Relaxed structures: Ta8Sn

Films of Ta8Sn with (100) faces were cut to different thicknesses. Each has the bulk's composition, and bare surfaces. The in-plane lattice was held at the bulk's, and all atoms relaxed.

The (100) surface of Ta8Sn (I4/mmm), 4.9 Å film, relaxed in r2SCAN:
9
Lattice="9.8546 0 0 0 3.418 0 0 0 16.3569" pbc="T T F"
Ta 0 0 6.717
Ta 3.105 0 6.818
Ta 6.75 0 6.818
Ta 1.575 1.709 8.178
Sn 4.927 1.709 8.178
Ta 8.28 1.709 8.178
Ta 3.105 0 9.539
Ta 6.75 0 9.539
Ta 0 0 9.64

The (100) surface of Ta8Sn (I4/mmm), 4.9 Å film, relaxed in PBEsol:
9
Lattice="9.8173 0 0 0 3.3713 0 0 0 16.3569" pbc="T T F"
Ta 0 0 6.71
Ta 3.089 0 6.812
Ta 6.729 0 6.812
Ta 1.561 1.686 8.178
Sn 4.909 1.686 8.178
Ta 8.257 1.686 8.178
Ta 3.089 0 9.545
Ta 6.729 0 9.545
Ta 0 0 9.647

The (100) surface of Ta8Sn (I4/mmm), 9.8 Å film, relaxed in r2SCAN:
18
Lattice="9.8546 0 0 0 3.418 0 0 0 21.2662" pbc="T T F"
Ta 0 0 6.685
Ta 2.976 0 6.688
Ta 6.879 0 6.688
Sn 4.927 1.709 8.087
Ta 1.595 1.709 8.21
Ta 8.26 1.709 8.21
Ta 3.245 0 9.787
Ta 6.61 0 9.787
Ta 0 0 9.884
Ta 4.927 1.709 11.382
Ta 1.683 1.709 11.479
Ta 8.172 1.709 11.479
Ta 3.333 0 13.056
Ta 6.522 0 13.056
Sn 0 0 13.179
Ta 1.951 1.709 14.578
Ta 4.927 1.709 14.581
Ta 7.903 1.709 14.578

The (100) surface of Ta8Sn (I4/mmm), 9.8 Å film, relaxed in PBEsol:
18
Lattice="9.8173 0 0 0 3.3713 0 0 0 21.2662" pbc="T T F"
Ta 0 0 6.702
Ta 2.95 0 6.685
Ta 6.868 0 6.685
Sn 4.909 1.686 8.067
Ta 1.583 1.686 8.23
Ta 8.235 1.686 8.23
Ta 3.231 0 9.78
Ta 6.586 0 9.78
Ta 0 0 9.9
Ta 4.909 1.686 11.366
Ta 1.677 1.686 11.487
Ta 8.14 1.686 11.487
Ta 3.326 0 13.036
Ta 6.491 0 13.036
Sn 0 0 13.2
Ta 1.959 1.686 14.581
Ta 4.909 1.686 14.564
Ta 7.858 1.686 14.581

The (100) surface of Ta8Sn (I4/mmm), 14.7 Å film, relaxed in r2SCAN:
27
Lattice="9.8546 0 0 0 3.418 0 0 0 26.1755" pbc="T T F"
Ta 2.881 0 6.634
Ta 6.974 0 6.634
Ta 0 0 6.653
Sn 4.927 1.709 7.946
Ta 1.597 1.709 8.225
Ta 8.258 1.709 8.225
Ta 3.304 0 9.796
Ta 6.551 0 9.796
Ta 0 0 9.878
Ta 1.731 1.709 11.429
Ta 4.927 1.709 11.449
Ta 8.123 1.709 11.429
Sn 0 0 13.088
Ta 3.311 0 13.088
Ta 6.544 0 13.088
Ta 1.731 1.709 14.747
Ta 4.927 1.709 14.727
Ta 8.123 1.709 14.747
Ta 0 0 16.298
Ta 3.304 0 16.38
Ta 6.551 0 16.38
Ta 1.597 1.709 17.95
Ta 8.258 1.709 17.95
Sn 4.927 1.709 18.229
Ta 0 0 19.522
Ta 2.881 0 19.541
Ta 6.974 0 19.541

The (100) surface of Ta8Sn (I4/mmm), 14.7 Å film, relaxed in PBEsol:
27
Lattice="9.8173 0 0 0 3.3713 0 0 0 26.1755" pbc="T T F"
Ta 2.823 0 6.619
Ta 6.994 0 6.619
Ta 0 0 6.672
Sn 4.909 1.686 7.885
Ta 1.589 1.686 8.256
Ta 8.228 1.686 8.256
Ta 3.316 0 9.794
Ta 6.501 0 9.794
Ta 0 0 9.905
Ta 1.744 1.686 11.429
Ta 8.073 1.686 11.429
Ta 4.909 1.686 11.471
Sn 0 0 13.088
Ta 3.297 0 13.088
Ta 6.52 0 13.088
Ta 1.744 1.686 14.747
Ta 4.909 1.686 14.704
Ta 8.073 1.686 14.747
Ta 0 0 16.27
Ta 3.316 0 16.381
Ta 6.501 0 16.381
Ta 1.589 1.686 17.919
Ta 8.228 1.686 17.919
Sn 4.909 1.686 18.291
Ta 0 0 19.504
Ta 2.823 0 19.557
Ta 6.994 0 19.557

The (100) surface of Ta8Sn (I4/mmm), 19.6 Å film, relaxed in r2SCAN:
36
Lattice="9.8546 0 0 0 3.418 0 0 0 31.0847" pbc="T T F"
Ta 0 0 6.63
Ta 2.881 0 6.621
Ta 6.974 0 6.621
Sn 4.927 1.709 7.925
Ta 1.593 1.709 8.206
Ta 8.261 1.709 8.206
Ta 3.306 0 9.776
Ta 6.548 0 9.776
Ta 0 0 9.856
Ta 1.741 1.709 11.414
Ta 4.927 1.709 11.43
Ta 8.113 1.709 11.414
Sn 0 0 13.052
Ta 3.296 0 13.074
Ta 6.559 0 13.074
Ta 4.927 1.709 14.699
Ta 1.677 1.709 14.767
Ta 8.178 1.709 14.767
Ta 3.251 0 16.317
Ta 6.604 0 16.317
Ta 0 0 16.386
Ta 1.631 1.709 18.011
Sn 4.927 1.709 18.033
Ta 8.223 1.709 18.011
Ta 0 0 19.655
Ta 3.186 0 19.671
Ta 6.669 0 19.671
Ta 4.927 1.709 21.229
Ta 1.621 1.709 21.309
Ta 8.234 1.709 21.309
Ta 3.334 0 22.878
Ta 6.521 0 22.878
Sn 0 0 23.159
Ta 2.047 1.709 24.464
Ta 4.927 1.709 24.454
Ta 7.808 1.709 24.464

The (100) surface of Ta8Sn (I4/mmm), 19.6 Å film, relaxed in PBEsol:
36
Lattice="9.8173 0 0 0 3.3713 0 0 0 31.0847" pbc="T T F"
Ta 2.829 0 6.607
Ta 6.988 0 6.607
Ta 0 0 6.664
Sn 4.909 1.686 7.872
Ta 1.593 1.686 8.242
Ta 8.225 1.686 8.242
Ta 3.323 0 9.786
Ta 6.494 0 9.786
Ta 0 0 9.881
Ta 1.753 1.686 11.419
Ta 8.064 1.686 11.419
Ta 4.909 1.686 11.471
Sn 0 0 13.045
Ta 3.281 0 13.086
Ta 6.536 0 13.086
Ta 4.909 1.686 14.706
Ta 1.671 1.686 14.769
Ta 8.146 1.686 14.769
Ta 3.238 0 16.316
Ta 6.58 0 16.316
Ta 0 0 16.379
Ta 1.627 1.686 17.998
Sn 4.909 1.686 18.039
Ta 8.19 1.686 17.998
Ta 0 0 19.614
Ta 3.156 0 19.666
Ta 6.662 0 19.666
Ta 4.909 1.686 21.203
Ta 1.586 1.686 21.299
Ta 8.232 1.686 21.299
Ta 3.316 0 22.843
Ta 6.501 0 22.843
Sn 0 0 23.212
Ta 4.909 1.686 24.421
Ta 2.08 1.686 24.478
Ta 7.738 1.686 24.478
